Relaxed structures: LaNi2P2

A uniaxial stress strained LaNi2P2 along [110]. Positive strain is tensile. The atoms and the rest of the lattice relaxed, so that the only stress is the imposed one.

LaNi2P2 (I4/mmm), relaxed in SCAN (VASP) (doubtful: it relaxed to a cell whose proportions differ from the given one's by over 8%):
{"group": "I4/mmm", "cell": {"a": 3.901, "c": 10.395}, "sites": [["La", "2a", 0, 0, 0], ["Ni", "4d", 0, 0.5, 0.25], ["P", "4e", 0, 0, 0.3567]]}

LaNi2P2 (I4/mmm), -2% uniaxial strain along [110], relaxed in PBE (VASP) (doubtful):
{"group": "Fmmm", "cell": {"a": 5.557, "b": 5.697, "c": 9.745}, "sites": [["La", "4a", 0, 0, 0], ["Ni", "8f", 0.25, 0.25, 0.25], ["P", "8i", 0, 0, 0.3689]]}

LaNi2P2 (I4/mmm), -2% uniaxial strain along [110], relaxed in SCAN (VASP) (doubtful: it relaxed to a cell whose proportions differ from the given one's by over 8%):
{"group": "Fmmm", "cell": {"a": 5.407, "b": 5.529, "c": 10.575}, "sites": [["La", "4a", 0, 0, 0], ["Ni", "8f", 0.25, 0.25, 0.25], ["P", "8i", 0, 0, 0.3561]]}

LaNi2P2 (I4/mmm), -1% uniaxial strain along [110], relaxed in PBE (VASP):
{"group": "Fmmm", "cell": {"a": 5.613, "b": 5.684, "c": 9.693}, "sites": [["La", "4a", 0, 0, 0], ["Ni", "8f", 0.25, 0.25, 0.25], ["P", "8i", 0, 0, 0.3691]]}

LaNi2P2 (I4/mmm), +1% uniaxial strain along [110], relaxed in PBE (VASP):
{"group": "Fmmm", "cell": {"a": 5.656, "b": 5.727, "c": 9.612}, "sites": [["La", "4a", 0, 0, 0], ["Ni", "8f", 0.25, 0.25, 0.25], ["P", "8i", 0, 0, 0.3691]]}

LaNi2P2 (I4/mmm), +1% uniaxial strain along [110], relaxed in SCAN (VASP) (doubtful: it relaxed to a cell whose proportions differ from the given one's by over 8%):
{"group": "Fmmm", "cell": {"a": 5.525, "b": 5.572, "c": 10.263}, "sites": [["La", "4a", 0, 0, 0], ["Ni", "8f", 0.25, 0.25, 0.25], ["P", "8i", 0, 0, 0.3573]]}

LaNi2P2 (I4/mmm), +2% uniaxial strain along [110], relaxed in PBE (VASP):
{"group": "Fmmm", "cell": {"a": 5.642, "b": 5.783, "c": 9.575}, "sites": [["La", "4a", 0, 0, 0], ["Ni", "8f", 0.25, 0.25, 0.25], ["P", "8i", 0, 0, 0.369]]}

LaNi2P2 (I4/mmm), +2% uniaxial strain along [110], relaxed in SCAN (VASP) (doubtful: it relaxed to a cell whose proportions differ from the given one's by over 8%):
{"group": "Fmmm", "cell": {"a": 5.527, "b": 5.627, "c": 10.147}, "sites": [["La", "4a", 0, 0, 0], ["Ni", "8f", 0.25, 0.25, 0.25], ["P", "8i", 0, 0, 0.3578]]}

LaNi2P2 (I4/mmm), +2% uniaxial strain along [110], other dimensions held, relaxed in PBE (VASP):
{"group": "Fmmm", "cell": {"a": 5.67, "b": 5.783, "c": 9.651}, "sites": [["La", "4a", 0, 0, 0], ["Ni", "8f", 0.25, 0.25, 0.25], ["P", "8i", 0, 0, 0.3681]]}

LaNi2P2 (I4/mmm), +2% uniaxial strain along [110], other dimensions held, relaxed in SCAN (VASP) (doubtful: it relaxed to a cell whose proportions differ from the given one's by over 8%):
{"group": "Fmmm", "cell": {"a": 5.517, "b": 5.627, "c": 10.396}, "sites": [["La", "4a", 0, 0, 0], ["Ni", "8f", 0.25, 0.25, 0.25], ["P", "8i", 0, 0, 0.3553]]}
